Relaxed structures: NaInO2

One point defect at a time was put into strained NaInO2: Na vacancy; O interstitial. The perfect cell has 28 atoms. Its lattice was held, and the atoms relaxed.

NaInO2 (R-3m), under +2.4% of biaxial strain in the (0001) plane (on the ordered crystal's own axes), relaxed in PBE (VASP):
{"group": "R-3m", "cell": {"a": 3.365, "c": 16.385}, "sites": [["In", "3a", 0, 0, 0], ["Na", "3b", 0, 0, 0.5], ["O", "6c", 0, 0, 0.2628]]}

A neutral Na vacancy in NaInO2 (R-3m), under +2.4% of biaxial strain in the (0001) plane (on the ordered crystal's own axes), 28-atom cell, spin-polarized, relaxed in PBE (VASP):
{"group": "R-3", "cell": {"a": 8.902, "c": 16.385}, "sites": [["In", "3b", 0, 0, 0.5], ["In", "18f", 0.051, 0.8143, 0.1638], ["Na", "18f", 0.0507, 0.8069, 0.6672], ["O", "6c", 0, 0, 0.2347], ["O", "18f", 0.0448, 0.8082, 0.4292], ["O", "18f", 0.0501, 0.8021, 0.9014]]}

A neutral O interstitial in NaInO2 (R-3m), under +2.4% of biaxial strain in the (0001) plane (on the ordered crystal's own axes), 28-atom cell, relaxed in PBE (VASP):
29
Lattice="-5.0468 0.9712 -5.4616 -3.3645 -3.885 5.4616 -1.6823 4.8562 5.4616" pbc="T T T"
O -5.076 0.959 -1.096
In -8.401 -2.905 0.008
In -3.335 0.061 0.028
In -6.751 0.053 0.073
In -5.122 2.892 0.062
O -5.006 4.857 1.114
O -8.406 -0.964 1.232
O -5.033 -0.911 1.222
O -1.659 -0.945 1.203
O -3.341 1.949 1.219
O -6.791 2.014 1.151
Na -6.744 -2.071 2.668
Na -4.867 1.023 2.698
Na -8.597 1.079 2.672
Na -3.373 3.923 2.734
Na -3.374 -1.865 2.784
Na -1.637 0.97 2.784
Na -6.776 3.866 2.782
O -6.742 0.824 3.807
O -5.002 -2.915 4.334
O -6.73 -0.562 4.292
O -1.677 2.943 4.305
O -4.999 3.056 4.33
O -3.39 0.041 4.353
O -8.476 3.044 4.365
In -4.98 -1.004 5.542
In -3.394 2.006 5.451
In -6.728 2.113 5.505
O -5.109 1 6.576
